Relaxed structures: SrAl3Si

One point defect at a time was put into SrAl3Si: Al vacancy (4-fold site); Si vacancy; Sr vacancy. The perfect cell has 45 atoms. Its lattice was held, and the atoms relaxed.

SrAl3Si (I4mm), relaxed in PBEsol:
{"group": "I4mm", "cell": {"a": 4.447, "c": 10.535}, "sites": [["Al", "2a", 0, 0, 0.3798], ["Al", "4b", 0, 0.5, 0.2451], ["Si", "2a", 0, 0, 0.6187], ["Sr", "2a", 0, 0, 0.0003]]}

A neutral Al vacancy (4-fold site) in SrAl3Si (I4mm), 45-atom cell, relaxed in r2SCAN:
{"group": "Imm2", "cell": {"a": 13.454, "b": 13.454, "c": 10.561}, "sites": [["Al", "2a", 0, 0, 0.0806], ["Al", "2b", 0, 0.5, 0.7108], ["Al", "4c", 0.1631, 0.5, 0.079], ["Al", "4c", 0.1657, 0.5, 0.5766], ["Al", "4c", 0.1696, 0, 0.2129], ["Al", "4d", 0, 0.1535, 0.7055], ["Al", "4d", 0, 0.3281, 0.0786], ["Al", "4d", 0, 0.3297, 0.5814], ["Al", "8e", 0.1646, 0.1664, 0.0783], ["Al", "8e", 0.1649, 0.3319, 0.214], ["Al", "8e", 0.169, 0.1623, 0.5793], ["Si", "2b", 0, 0.5, 0.9514], ["Si", "4c", 0.1762, 0, 0.4504], ["Si", "4d", 0, 0.1643, 0.9471], ["Si", "8e", 0.1664, 0.3307, 0.4542], ["Sr", "2b", 0, 0.5, 0.3347], ["Sr", "4c", 0.1693, 0, 0.8325], ["Sr", "4d", 0, 0.1604, 0.3441], ["Sr", "8e", 0.1638, 0.331, 0.8314]]}

A neutral Al vacancy (4-fold site) in SrAl3Si (I4mm), 45-atom cell, relaxed in PBEsol:
{"group": "Imm2", "cell": {"a": 13.342, "b": 13.342, "c": 10.535}, "sites": [["Al", "2a", 0, 0, 0.0798], ["Al", "2b", 0, 0.5, 0.7113], ["Al", "4c", 0.1638, 0.5, 0.0788], ["Al", "4c", 0.166, 0.5, 0.5772], ["Al", "4c", 0.1693, 0, 0.2151], ["Al", "4d", 0, 0.141, 0.7024], ["Al", "4d", 0, 0.3253, 0.5834], ["Al", "4d", 0, 0.3278, 0.0764], ["Al", "8e", 0.1639, 0.1663, 0.0781], ["Al", "8e", 0.164, 0.3318, 0.2154], ["Al", "8e", 0.17, 0.1631, 0.5792], ["Si", "2b", 0, 0.5, 0.9506], ["Si", "4c", 0.1723, 0, 0.4518], ["Si", "4d", 0, 0.1633, 0.9435], ["Si", "8e", 0.1659, 0.3309, 0.4546], ["Sr", "2b", 0, 0.5, 0.3359], ["Sr", "4c", 0.1726, 0, 0.8348], ["Sr", "4d", 0, 0.161, 0.3423], ["Sr", "8e", 0.1638, 0.3304, 0.8312]]}

A neutral Si vacancy in SrAl3Si (I4mm), 45-atom cell, relaxed in r2SCAN:
{"group": "I4mm", "cell": {"a": 13.454, "c": 10.561}, "sites": [["Al", "2a", 0, 0, 0.7347], ["Al", "4b", 0, 0.5, 0.0769], ["Al", "8c", 0.1643, 0.1643, 0.2128], ["Al", "8d", 0, 0.1539, 0.0713], ["Al", "8d", 0, 0.1594, 0.5812], ["Al", "8d", 0, 0.3322, 0.7107], ["Al", "16e", 0.165, 0.3319, 0.0795], ["Si", "8c", 0.1679, 0.1679, 0.4536], ["Si", "8d", 0, 0.3292, 0.9521], ["Sr", "2a", 0, 0, 0.3358], ["Sr", "8c", 0.168, 0.168, 0.8317], ["Sr", "8d", 0, 0.331, 0.334]]}

A neutral Si vacancy in SrAl3Si (I4mm), 45-atom cell, relaxed in PBEsol:
{"group": "I4mm", "cell": {"a": 13.342, "c": 10.535}, "sites": [["Al", "2a", 0, 0, 0.7582], ["Al", "4b", 0, 0.5, 0.0763], ["Al", "8c", 0.1626, 0.1626, 0.2124], ["Al", "8d", 0, 0.1509, 0.0641], ["Al", "8d", 0, 0.1559, 0.5866], ["Al", "8d", 0, 0.332, 0.7116], ["Al", "16e", 0.1656, 0.3316, 0.0789], ["Si", "8c", 0.1662, 0.1662, 0.4535], ["Si", "8d", 0, 0.3293, 0.951], ["Sr", "2a", 0, 0, 0.3339], ["Sr", "8c", 0.1711, 0.1711, 0.8307], ["Sr", "8d", 0, 0.3303, 0.3338]]}

A neutral Sr vacancy in SrAl3Si (I4mm), 45-atom cell, relaxed in r2SCAN:
{"group": "I4mm", "cell": {"a": 13.454, "c": 10.561}, "sites": [["Al", "2a", 0, 0, 0.3805], ["Al", "4b", 0, 0.5, 0.2457], ["Al", "8c", 0.1631, 0.1631, 0.883], ["Al", "8d", 0, 0.1622, 0.24], ["Al", "8d", 0, 0.1647, 0.7465], ["Al", "8d", 0, 0.3313, 0.376], ["Al", "16e", 0.1663, 0.3299, 0.7471], ["Si", "2a", 0, 0, 0.6162], ["Si", "8c", 0.1671, 0.1671, 0.1199], ["Si", "8d", 0, 0.3321, 0.6178], ["Sr", "8c", 0.167, 0.167, 0.4982], ["Sr", "8d", 0, 0.3337, 0.0024]]}

A neutral Sr vacancy in SrAl3Si (I4mm), 45-atom cell, relaxed in PBEsol:
{"group": "I4mm", "cell": {"a": 13.342, "c": 10.535}, "sites": [["Al", "2a", 0, 0, 0.3814], ["Al", "4b", 0, 0.5, 0.2455], ["Al", "8c", 0.1627, 0.1627, 0.8843], ["Al", "8d", 0, 0.1628, 0.2398], ["Al", "8d", 0, 0.1656, 0.7452], ["Al", "8d", 0, 0.3312, 0.3774], ["Al", "16e", 0.1659, 0.3299, 0.747], ["Si", "2a", 0, 0, 0.6158], ["Si", "8c", 0.1675, 0.1675, 0.1199], ["Si", "8d", 0, 0.3326, 0.6172], ["Sr", "8c", 0.1671, 0.1671, 0.4982], ["Sr", "8d", 0, 0.334, 0.002]]}
